Relaxed structures: BaMg6Zn4

One point defect at a time was put into BaMg6Zn4: Mg vacancy (11-fold site); Zn vacancy (9-fold site); Mg interstitial. The perfect cell has 33 atoms. Its lattice was held, and the atoms relaxed.

A neutral Mg vacancy (11-fold site) in BaMg6Zn4 (P-6m2), 33-atom cell, relaxed in r2SCAN:
32
Lattice="7.8182 0 4.5387 -3.9091 6.7708 4.5387 -3.9091 -6.7708 4.5387" pbc="T T T"
Mg 1.499 -3.597 4.534
Zn -3.711 -2.371 4.539
Zn 3.862 -2.263 4.518
Mg -3.878 0.383 4.508
Mg -2.328 3.146 4.512
Ba -0.018 -0.017 4.55
Mg 3.93 0.443 4.566
Mg 2.323 3.175 4.59
Zn -1.364 -5.268 6.838
Zn 1.354 -5.281 6.803
Mg 3.917 -4 6.768
Mg -5.387 -1.374 6.799
Mg -2.395 -1.393 6.848
Mg 2.405 -1.418 6.817
Mg 5.423 -1.401 6.76
Zn 2.519 1.427 6.815
Zn -5.276 1.494 6.766
Zn -2.568 1.468 6.813
Zn 5.296 1.456 6.808
Mg -0.033 2.78 6.803
Zn -3.938 3.816 6.778
Zn 3.933 3.876 6.801
Mg -1.534 5.399 6.808
Mg 1.485 5.409 6.813
Mg -3.893 -3.996 6.856
Zn -0.023 -2.949 6.85
Mg 2.321 3.171 9.026
Ba 3.915 -6.747 9.066
Mg 1.639 -3.604 9.108
Zn -3.927 -2.213 9.098
Ba -0.019 0.011 9.077
Mg -3.953 0.5 9.082

A neutral Mg vacancy (11-fold site) in BaMg6Zn4 (P-6m2), 33-atom cell, relaxed in PBEsol:
32
Lattice="7.7652 0 4.5126 -3.8826 6.7249 4.5126 -3.8826 -6.7249 4.5126" pbc="T T T"
Mg 1.473 -3.565 4.508
Zn -3.621 -2.393 4.513
Zn 3.833 -2.247 4.491
Ba -0.022 -0.015 4.528
Mg -3.855 0.36 4.488
Mg 3.899 0.443 4.531
Mg -2.317 3.127 4.494
Mg 2.308 3.155 4.563
Mg 3.896 -3.994 6.725
Mg 5.407 -1.377 6.717
Zn -5.245 1.483 6.732
Zn -1.363 -5.223 6.786
Zn 1.351 -5.244 6.767
Mg -3.869 -3.994 6.821
Zn -0.024 -2.924 6.806
Mg -5.367 -1.355 6.757
Mg -2.358 -1.377 6.813
Mg 2.373 -1.399 6.78
Zn 2.5 1.416 6.779
Zn -2.548 1.453 6.771
Zn 5.253 1.451 6.769
Mg -0.033 2.74 6.766
Zn -3.923 3.792 6.751
Zn 3.906 3.851 6.759
Mg -1.548 5.377 6.769
Mg 1.493 5.384 6.772
Ba 3.885 -6.698 9.01
Mg 1.644 -3.567 9.05
Zn -3.903 -2.196 9.047
Ba -0.021 0.012 9.025
Mg -3.942 0.507 9.03
Mg 2.304 3.148 8.975

A neutral Zn vacancy (9-fold site) in BaMg6Zn4 (P-6m2), 33-atom cell, relaxed in r2SCAN:
{"group": "R32", "cell": {"a": 13.542, "c": 13.616}, "sites": [["Ba", "9e", 0, 0.6669, 0.5], ["Mg", "9d", 0, 0.8705, 0], ["Mg", "9e", 0, 0.1849, 0.5], ["Mg", "18f", 0.0012, 0.8712, 0.327], ["Mg", "18f", 0.0013, 0.2022, 0.1641], ["Zn", "6c", 0, 0, 0.165], ["Zn", "9d", 0, 0.4495, 0], ["Zn", "18f", 0.0042, 0.4523, 0.3324]]}

A neutral Zn vacancy (9-fold site) in BaMg6Zn4 (P-6m2), 33-atom cell, relaxed in PBEsol:
{"group": "R32", "cell": {"a": 13.45, "c": 13.538}, "sites": [["Ba", "9d", 0, 0.6674, 0], ["Mg", "9d", 0, 0.1831, 0], ["Mg", "9e", 0, 0.8688, 0.5], ["Mg", "18f", 0.0012, 0.8697, 0.8267], ["Mg", "18f", 0.0015, 0.2023, 0.6642], ["Zn", "6c", 0, 0, 0.3352], ["Zn", "9e", 0, 0.4496, 0.5], ["Zn", "18f", 0.0041, 0.4523, 0.8324]]}

A neutral Mg interstitial in BaMg6Zn4 (P-6m2), 33-atom cell, relaxed in r2SCAN:
34
Lattice="7.8182 0 4.5387 -3.9091 6.7708 4.5387 -3.9091 -6.7708 4.5387" pbc="T T T"
Ba -0.068 -0.112 4.488
Mg -3.806 0.376 4.522
Zn -0.044 4.334 4.527
Mg 3.707 0.287 4.612
Mg -2.413 3.092 4.562
Mg -1.505 -3.688 4.81
Zn 2.465 -3.305 6.585
Mg 5.26 -1.349 6.743
Zn -1.674 -5.558 6.83
Mg 1.056 -5.404 6.827
Mg -4.03 -4.08 6.79
Mg -2.434 -1.488 6.846
Mg -5.439 -1.434 6.775
Zn -4.878 1.33 6.773
Zn -2.376 1.257 6.754
Zn 5.216 1.421 6.761
Zn 2.582 1.689 6.791
Mg -0.019 2.612 6.766
Zn -4.133 3.876 6.773
Zn 3.899 3.907 6.821
Mg -1.585 5.212 6.765
Mg 1.421 5.152 6.828
Zn 0.042 -2.697 6.861
Mg 4.708 -4.165 7.004
Mg 2.285 -0.872 7.046
Mg -2.525 3.024 8.763
Mg -1.57 -3.69 8.95
Zn 3.913 -2.351 9.017
Mg -4.055 0.209 9.039
Mg 2.334 3.145 9.042
Zn -0.143 4.319 9.125
Ba 3.817 6.704 9.083
Mg 1.495 -3.568 9.176
Ba -0.127 0.049 9.227

A neutral Mg interstitial in BaMg6Zn4 (P-6m2), 33-atom cell, relaxed in PBEsol:
34
Lattice="7.7652 0 4.5126 -3.8826 6.7249 4.5126 -3.8826 -6.7249 4.5126" pbc="T T T"
Ba -0.089 -0.138 0.121
Ba -0.087 -0.113 4.395
Mg -3.8 0.347 4.508
Mg -2.39 3.047 4.529
Zn -0.059 4.338 4.5
Mg -1.564 -3.633 4.643
Mg 3.734 0.298 4.551
Mg -4.002 -4.054 6.744
Zn 2.452 -3.07 6.652
Mg -2.427 -1.485 6.748
Mg 5.171 -1.493 6.738
Zn -2.339 1.238 6.73
Zn 2.698 1.809 6.73
Mg 0.022 2.543 6.73
Zn -4.038 3.871 6.733
Mg -1.555 5.194 6.741
Zn -1.541 -5.437 6.76
Mg 1.291 -5.379 6.798
Zn -0.006 -2.77 6.769
Mg -5.429 -1.348 6.76
Zn 5.249 1.3 6.755
Zn -4.829 1.398 6.756
Zn 3.889 3.989 6.841
Mg 1.429 5.123 6.811
Mg 2.163 -0.661 6.911
Mg -2.491 3.006 8.777
Mg -1.608 -3.638 8.891
Zn 3.767 -2.361 8.939
Mg -3.989 0.249 9.016
Mg 2.288 3.095 9.043
Ba -0.152 -0.073 9.104
Zn -0.144 4.292 9.057
Mg 1.402 -3.595 9.188
Mg 0.582 2.291 11.43
